Crystal record: AuAgSn3 (C2)

The starting structure is that of AuSn4 (Aea2), with 1/4 of the Sn replaced by Ag in one ordered arrangement.

PBEsol: plane-wave DFT (VASP), gave the structure

Computing times, on virtual CPUs of a shared server
Method | k-points | One run
PBEsol (VASP) | 6×6×5 | 4.9 min on 2 CPUs
r2SCAN+rVV10 (VASP) | 6×6×5 | 8.4 min on 2 CPUs
One run is the wall time to compute the 10-atom cell from scratch, at fixed geometry with those k-points, plus any analysis of its bands, orbitals and charges, which differs between methods.

The density of states is a broadened average over interpolated bands, and can be 20% or more from the value at the Fermi level itself. The k-mesh alone can make changes of about 3% in the density of states, so its trend here is hardly resolved.

The crystal is monoclinic (C2). Its primitive cell in extended XYZ format, in Å:
10
Lattice="0.285 5.9249 3.1672 0.285 -5.9249 3.1672 6.3091 0 0.036" pbc="T T T"
Ag 4.805 1.577 5.209
Ag 2.074 1.577 1.161
Sn 5.595 -1.221 4.296
Sn 1.284 -1.221 2.075
Sn 4.287 -1.736 1.106
Sn 2.593 -1.736 5.264
Sn 5.007 1.809 1.696
Sn 1.872 1.809 4.674
Au 0.285 -5.909 3.167
Au 3.44 0.079 3.185

At 0 K, local-orbital WC in the program SIESTA finds no imaginary vibration at the zone centre.

Formation energy (eV/atom): PBEsol gives −0.055
Volume per atom (Å³): PBEsol gives 23.67
Density of states at E_F (states/eV per atom): PBEsol gives 0.37

It has no band gap in PBEsol. The machine-learned potential PET-OMat-S has no result, as it relaxes the crystal to another structure.